Relaxed structures: Ca2BiI

In Ca2BiI, every Ca atom was replaced by Sr, Ba or Pb. Each began in the structure of Ca2BiI, and the atoms and the lattice relaxed within its symmetry.

Ba2BiI (R-3m), relaxed in LDA (ABINIT):
{"group": "R-3m", "cell": {"a": 5.005, "c": 23.81}, "sites": [["Ba", "6c", 0, 0, 0.2576], ["Bi", "3a", 0, 0, 0], ["I", "3b", 0, 0, 0.5]]}

Sr2BiI (R-3m), held on the lattice of Ca2BiI, relaxed in r2SCAN (VASP):
{"group": "R-3m", "cell": {"a": 4.689, "c": 22.694}, "sites": [["Bi", "3a", 0, 0, 0], ["I", "3b", 0, 0, 0.5], ["Sr", "6c", 0, 0, 0.2587]]}

Sr2BiI (R-3m), held on the lattice of Ca2BiI, relaxed in PBEsol (VASP):
{"group": "R-3m", "cell": {"a": 4.63, "c": 22.24}, "sites": [["Bi", "3a", 0, 0, 0], ["I", "3b", 0, 0, 0.5], ["Sr", "6c", 0, 0, 0.2575]]}

Sr2BiI (R-3m), held on the lattice of Ca2BiI, relaxed in LDA (ABINIT):
{"group": "R-3m", "cell": {"a": 4.554, "c": 21.795}, "sites": [["Bi", "3a", 0, 0, 0], ["I", "3b", 0, 0, 0.5], ["Sr", "6c", 0, 0, 0.2566]]}
